Computed properties of Hf3SnS7Se (P3m1)

This crystal was built from Hf3ZrS7Se (P3m1; itself made from HfS2 by substitution) by replacing Zr by Sn.

Method
VASP relaxed the cell in r2SCAN+D3(BJ), with PBE PAW potentials (S, Se, Sn_d, Hf_pv), a 450 eV cutoff, Gaussian smearing of 0.02 eV. That geometry also served for the hybrid HSE06+D3(BJ) (VASP). A copy was also relaxed with rev-vdW-DF2 (VASP).

Computing times, on virtual CPUs of a shared Intel Xeon server
Method | k-points | One run
r2SCAN+D3(BJ) (VASP) | 10×10×2 | not given
rev-vdW-DF2 (VASP) | 10×10×2 | not given
TASK (GPAW) | 10×10×2 | 6.5 min on 4 CPUs
TASK (GPAW, second run) | 10×10×2 | 6.7 min on 4 CPUs
B3PW91 (VASP) | 5×5×1 | not given
HSE06+D3(BJ) (VASP) | 5×5×1 | not given
One run is the wall time to compute the 12-atom cell from scratch, at fixed geometry with those k-points, plus any analysis of its bands, orbitals and charges, which differs between methods.

The formation energy's elemental references include the S8 molecule. Optical values are for the mean permittivity over polarisations, from direct transitions, broadened by 0.1 eV or more, and lack excitons, local fields and phonons. They have a k-mesh of their own (14×14×4), which can leave them a few per cent off. For HSE06+D3(BJ) they come from the transitions of r2SCAN+D3(BJ), all moved by the difference between the direct gaps, which can jump by a few tenths of an eV where that gap changes its k-point or its bands. The onset of absorption is not the band gap. In tests on known crystals, it was typically 23% too low in PBEsol and 8% too low in r2SCAN, but 9% too high with the hybrid HSE06.

Structure
The crystal is trigonal (P3m1). Its primitive cell in POSCAR format:
Hf3SnS7Se
1.0
3.6446 0 0
-1.8223 3.1563 0
0 0 23.7011
S Se Sn Hf
7 1 1 3
Direct
0 0 0.1853
0.6667 0.3333 0.0583
0.6667 0.3333 0.3091
0 0 0.6916
0.6667 0.3333 0.565
0 0 0.9383
0.6667 0.3333 0.8116
0 0 0.4378
0.3333 0.6667 0.2472
0.3333 0.6667 0.9983
0.3333 0.6667 0.506
0.3333 0.6667 0.7516

Stability
At 0 K, the machine-learned potential PET-OMat-S+D3(BJ) finds no imaginary vibration in a supercell of 48 atoms.

Properties
Property | r2SCAN+D3(BJ) | HSE06+D3(BJ) | rev-vdW-DF2
Band gap (eV) | 0.85 | 1.25 | 0.41
Formation energy (eV/atom) | −1.524 | n/a | −1.377
Volume per atom (Å³) | 22.72 | n/a | 22.57
Onset of strong absorption (10 per μm), in eV | 2.21 | 2.67 | 1.78

In r2SCAN+D3(BJ) the gap is indirect; the valence edge is mainly Se p and S p; the conduction edge is mainly Hf d, S p and Sn s. The hybrid B3PW91 in the program VASP disagrees on the band gap, giving 1.65 eV.